Trigonal SrPdZnGa from first principles

The starting structure is a calculated one from the Alexandria database (agm005192416).

How was it computed?
The geometry is from r2SCAN (our DFT code, 500 eV cutoff) under symmetry constraints. Values from PBEsol (our DFT code) follow a separate relaxation.

Computing times, on virtual CPUs of a shared AMD EPYC server
Method | k-points | One run
r2SCAN (our DFT code) | 11×11×11 | 96 s on 1 CPU
PBEsol (our DFT code) | 11×11×11 | 46 s on 1 CPU
TM (VASP) | 11×11×11 | not given
r2SCAN+rVV10 (VASP) | 11×11×11 | not given
HSE06 (our DFT code) | 9×9×9 | 2.7 min on 6 CPUs
HISS (our DFT code) | 9×9×9 | 2.1 min on 6 CPUs
One run is the wall time to compute the 4-atom cell from scratch, at fixed geometry with those k-points, plus any analysis of its bands, orbitals and charges, which differs between methods.

The plasma energy is the unscreened one, from the bands' slopes on the Fermi surface, which was sampled on a fine grid of its own, and not on the k-mesh. It is not the plasmon's energy, which is shifted by transitions between bands. Among metals that have been measured, Drude fits to optical data mostly come within 10% of such values for simple and noble metals. They are up to about 40% lower for transition metals and their compounds, and lower still for strongly correlated ones. The mean over directions is a root mean square, and can be far from the value in any one direction: here the values in the basal plane and along c differ by a factor of up to 3.1. The resistivity is only the part that phonons cause in a perfect, ordered crystal, by the Boltzmann equation with harmonic phonons and no thermal expansion. In tests, half of 74 compounds measured 1.1 to 2 times r2SCAN's value, or 1.2 to 2.1 times PBEsol's, in part from their defects. A quarter measured more, carbides often several times as much, and a few about a third less than was computed. The mean over directions is the inverse of the mean conductivity, and is near a polycrystal's value.

What does the calculation predict?
Property | r2SCAN | PBEsol
Formation energy (eV/atom) | −0.564 | −0.511
Volume per atom (Å³) | 22.79 | 22.24
Resistivity from phonons at 300 K (mean over directions), in μΩ cm | 26.5 | 29.4
Drude plasma energy (mean over directions), in eV | 4.72 | 4.69

It has no band gap in r2SCAN. It has none in HSE06 or HISS either.

What is known of its stability?
At 0 K, r2SCAN finds no imaginary vibration in a supercell of 256 atoms.

Where are the atoms?
The crystal is trigonal, R3m (No. 160, hexagonal axes), with a = 4.386 Å, c = 16.413 Å. Its sites are Zn 3a (0, 0, 0.4787); Ga 3a (0, 0, 0.1943); Sr 3a (0, 0, 0.9992); Pd 3a (0, 0, 0.8088).